Crystal record: La4Ag2PbGa (R-3m)

This crystal was built from La4Ag2InGa (R-3m) by replacing In by Pb.

VASP relaxed the cell in r2SCAN, with PBE PAW potentials (Ga_d, Ag, La, Pb_d), a 450 eV cutoff, Gaussian smearing of 0.1 eV. That geometry also served for the hybrid HSE06 (VASP). A copy was also relaxed with PBEsol (VASP) and the machine-learned potential PET-OMat-S.

Computing times, on virtual CPUs of a shared Intel Xeon server
Method | k-points | One run
r2SCAN (VASP) | 8×8×8 | 3.2 min on 8 CPUs
PBEsol (VASP) | 8×8×8 | 3.2 min on 4 CPUs
HSE06 (VASP) | 6×6×6 | 29 min on 16 CPUs
PET-OMat-S | n/a | under 1 s on 1 CPU
One run is the wall time to compute the 8-atom cell from scratch, at fixed geometry with those k-points, plus any analysis of its bands, orbitals and charges, which differs between methods. HSE06 (VASP) takes its exact exchange from every second k-point along each axis.

HSE06 tends to make a metal's bands too wide and its moments too large, so a GGA is often nearer to measurement. The density of states is a broadened average over interpolated bands, and can be 20% or more from the value at the Fermi level itself.

Trigonal, R-3m (No. 166, hexagonal axes), with a = 5.458 Å, c = 26.785 Å
Ga 3b (0, 0, 1/2)
Ag 6c (0, 0, 0.2518)
Pb 3a (0, 0, 0)
La 6c (0, 0, 0.1307), 6c (0, 0, 0.3799)

Method | Formation energy (eV/atom) | Volume per atom (Å³) | Bulk modulus (GPa) | Density of states at E_F (states/eV per atom)
r2SCAN | −0.514 | 28.80 | n/a | 0.99
HSE06 | n/a | n/a | n/a | 0.75
PBEsol | −0.423 | 27.41 | n/a | 0.98
PET-OMat-S | −0.446 | 29.09 | 48 | n/a

It has no band gap in r2SCAN, and the states at the Fermi level are mainly La d. It has none in HSE06 either.

At 0 K, PET-OMat-S finds a vibration that is very soft or unstable.